Monoclinic FeNi2P2O8 from first principles

The starting structure is that of CuNi2P2O8 (P21/c), with Cu replaced by Fe.

VASP relaxed the atoms and the lattice in PBE+U, with PBE PAW potentials (O, P, Fe_pv, Ni_pv), a 520 eV cutoff, Gaussian smearing of 0.05 eV, U = 5.3 eV on Fe d, U = 6.2 eV on Ni d and 6×3×4 k-points along the computed cell's own vectors. r2SCAN was run once at that geometry, with no U, from the same starting spins. The spins are collinear and spin–orbit coupling is left out, so no moment has an orbital part. An atom's moment is the part within a sphere round it, so the atoms' moments needn't add up to the cell's. In a test, such moments on V to Ni lay typically 0.2 to 0.4 μB from measured ordered moments. In a test, a search of spin orders like the one below ended with antiparallel spins for three in four known antiferromagnets, and with parallel ones for seven in eight ferromagnets.

Computing times, on virtual CPUs of a shared Intel Xeon server
Method | k-points | Work | Runs | Total CPU time
PBE+U (VASP) | 6×3×4 | 1 cell of 26 atoms, relaxed | 7 | 14 h
r2SCAN (VASP) | 6×3×4 | 1 cell of 26 atoms, fixed geometry | 1 | 13 h
A total includes any relaxation, mostly from another method's geometry, and further runs for band edges, spin states, other properties or references, whose cells and meshes can differ.

The PBE+U formation energy is against the pure elements, each relaxed by the same method but with no U on Fe or Ni. It includes the fitted corrections of Wang et al. (2021) that the Materials Project uses: −0.687 eV for each O, −2.256 eV for each Fe and −2.541 eV for each Ni. In a test on known compounds, such values lay typically 0.05 eV per atom from measured enthalpies, and over 0.18 in one case of ten. It doesn't show whether the crystal is stable against other compounds.

The crystal is monoclinic, P21/c (No. 14), with a = 4.894 Å, b = 9.414 Å, c = 8.056 Å, β = 126.7°. These and the sites are of the conventional cell, and the computed one has 26 atoms.

Element | Site | Position | Spin moment in PBE+U (μB) | Spin moment in r2SCAN (μB)
O | 4e | 0.3927, 0.8772, 0.0338 | −0.01 | −0.01
O | 4e | 0.7957, 0.3395, 0.1988 | −0.02 | −0.04
O | 4e | 0.0830, 0.5875, 0.1506 | −0.05 | −0.08
O | 4e | 0.3147, 0.1809, 0.1330 | 0.00 | 0.00
P | 4e | 0.6607, 0.1855, 0.1626 | 0.00 | 0.00
Fe | 2a | 0, 0, 0 | 3.76 | 3.66
Ni | 4e | 0.1685, 0.3759, 0.1601 | −1.81 | −1.71

Net spin moment of the 26-atom cell: PBE+U gives 0.00 μB, r2SCAN gives 0.00 μB
Formation energy: PBE+U gives −2.179 eV/atom
Volume: PBE+U gives 11.44 Å³ per atom

In PBE+U the state given has antiparallel spins that cancel, and a gap at the computed k-points. Its spins started with sizes of 5 μB on Fe and 3 μB on Ni. The crystal was first relaxed from a start with parallel spins, and two other patterns of signs were then tried at that geometry. The lower lay 5 meV per atom of Fe or Ni below the first state, so it was relaxed in its turn and is the one given. The first had parallel spins, with a net moment of 16.00 μB for this cell. So small a difference leaves the true order open. The relaxation kept the symmetry of the atoms and their starting spins. Any distortions of under 0.02 Å were then averaged out.